Relaxed structures: HCdOCl

Superlattices of HCdOCl and HCdOBr were built with (0001) interfaces. Each has n planes of Cl and then n of Br, and n was varied. Each stands free: its atoms and lattice relaxed, so the two kinds of layer share one in-plane lattice. The two pure crystals are given unstrained, in the same structure.

H2Cd2O2BrCl (P3m1), 2 + 2 superlattice, relaxed in PBEsol:
{"group": "P3m1", "cell": {"a": 3.697, "c": 20.797}, "sites": [["Br", "1b", "1/3", "2/3", 0.0757], ["Br", "1c", "2/3", "1/3", 0.3331], ["Cd", "1b", "1/3", "2/3", 0.2447], ["Cd", "1b", "1/3", "2/3", 0.7443], ["Cd", "1c", "2/3", "1/3", 0.5017], ["Cd", "1c", "2/3", "1/3", 0.9873], ["Cl", "1b", "1/3", "2/3", 0.5818], ["Cl", "1c", "2/3", "1/3", 0.8244], ["H", "1a", 0, 0, 0.1595], ["H", "1a", 0, 0, 0.417], ["H", "1a", 0, 0, 0.6598], ["H", "1a", 0, 0, 0.9023], ["O", "1a", 0, 0, 0.2068], ["O", "1a", 0, 0, 0.4643], ["O", "1a", 0, 0, 0.707], ["O", "1a", 0, 0, 0.9495]]}

H2Cd2O2BrCl (P3m1), 3 + 3 superlattice, relaxed in PBEsol:
{"group": "P3m1", "cell": {"a": 3.697, "c": 31.191}, "sites": [["Br", "1b", "1/3", "2/3", 0.0481], ["Br", "1b", "1/3", "2/3", 0.3911], ["Br", "1c", "2/3", "1/3", 0.2196], ["Cd", "1b", "1/3", "2/3", 0.1607], ["Cd", "1b", "1/3", "2/3", 0.5035], ["Cd", "1b", "1/3", "2/3", 0.8272], ["Cd", "1c", "2/3", "1/3", 0.3322], ["Cd", "1c", "2/3", "1/3", 0.6653], ["Cd", "1c", "2/3", "1/3", 0.9891], ["Cl", "1b", "1/3", "2/3", 0.7188], ["Cl", "1c", "2/3", "1/3", 0.557], ["Cl", "1c", "2/3", "1/3", 0.8806], ["H", "1a", 0, 0, 0.1039], ["H", "1a", 0, 0, 0.2754], ["H", "1a", 0, 0, 0.447], ["H", "1a", 0, 0, 0.609], ["H", "1a", 0, 0, 0.7708], ["H", "1a", 0, 0, 0.9325], ["O", "1a", 0, 0, 0.1354], ["O", "1a", 0, 0, 0.3069], ["O", "1a", 0, 0, 0.4786], ["O", "1a", 0, 0, 0.6404], ["O", "1a", 0, 0, 0.8023], ["O", "1a", 0, 0, 0.964]]}

HCdOBr (P63mc), relaxed in PBEsol:
{"group": "P6_3mc", "cell": {"a": 3.733, "c": 10.602}, "sites": [["Br", "2b", "1/3", "2/3", 0.6582], ["Cd", "2b", "1/3", "2/3", 0.9861], ["H", "2a", 0, 0, 0.3212], ["O", "2a", 0, 0, 0.414]]}
